Relaxed structures: Li2ReCl6

Sheets with different numbers of (0001) layers were taken from layered Li2ReCl6, stacked as in the bulk. Each sheet stands free in vacuum, and its atoms and in-plane lattice relaxed.

Li2ReCl6 (R-3), spin-polarized, relaxed in PBE+D3(BJ) (GPAW):
{"group": "R-3", "cell": {"a": 6.168, "c": 17.151}, "sites": [["Cl", "18f", 0.003, 0.687, 0.5794], ["Li", "6c", 0, 0, 0.1679], ["Re", "3b", 0, 0, 0.5]]}

A sheet of Li2ReCl6 (R-3), 1 layer, spin-polarized, relaxed in PBE+D3(BJ) (GPAW):
9
Lattice="6.1666 0 0 -3.0833 5.3405 0 0 0 15.7228" pbc="T T F"
Cl -0.967 1.885 6.489
Cl 1.935 3.56 6.489
Cl -0.967 5.236 6.489
Li 0 0 7.861
Li 3.083 1.78 7.861
Re 0 3.56 7.861
Cl 0.967 1.885 9.234
Cl -1.935 3.56 9.234
Cl 0.967 5.236 9.234

A sheet of Li2ReCl6 (R-3), 2 layers, spin-polarized, relaxed in PBE+D3(BJ) (GPAW):
18
Lattice="6.1631 0 0 -3.0815 5.3374 0 0 0 21.44" pbc="T T F"
Cl -0.963 1.88 6.449
Cl 1.935 3.564 6.449
Cl -0.972 5.231 6.449
Li 0 0 7.84
Li 3.082 1.779 7.82
Re 0 3.558 7.819
Cl 0.976 1.887 9.189
Cl -1.935 3.549 9.189
Cl 0.96 5.239 9.189
Cl 1.935 0.009 12.251
Cl 5.187 1.672 12.251
Cl 2.122 3.657 12.251
Re 0 0 13.621
Li 3.082 1.779 13.62
Li 0 3.558 13.6
Cl 0.963 1.679 14.991
Cl -2.109 3.664 14.991
Cl 1.146 5.332 14.991
